Relaxed structures: Fe2CoMn

Films of Fe2CoMn with (110) faces were cut to different thicknesses. Each has the bulk's composition, and bare surfaces. The in-plane lattice was held at the bulk's, and all atoms relaxed.

The (110) surface of Fe2CoMn (P4/mmm), 3.9 Å film, spin-polarized, relaxed in PBEsol:
8
Lattice="5.6506 0 0 0 3.9141 0 0 0 14.9583" pbc="T T F"
Mn 2.825 0 6.456
Fe 1.356 1.957 6.503
Fe 4.295 1.957 6.503
Co 0 0 6.573
Co 0 1.957 8.385
Fe 1.356 0 8.455
Fe 4.295 0 8.455
Mn 2.825 1.957 8.502

The (110) surface of Fe2CoMn (P4/mmm), 7.8 Å film, spin-polarized, relaxed in PBEsol:
16
Lattice="5.6506 0 0 0 3.9141 0 0 0 18.8748" pbc="T T F"
Mn 2.825 0 6.46
Fe 1.38 1.957 6.509
Fe 4.271 1.957 6.509
Co 0 0 6.623
Mn 2.825 1.957 8.431
Fe 1.434 0 8.466
Fe 4.216 0 8.466
Co 0 1.957 8.474
Co 0 0 10.401
Mn 2.825 0 10.444
Fe 1.434 1.957 10.408
Fe 4.216 1.957 10.408
Co 0 1.957 12.252
Fe 1.38 0 12.365
Fe 4.271 0 12.365
Mn 2.825 1.957 12.415
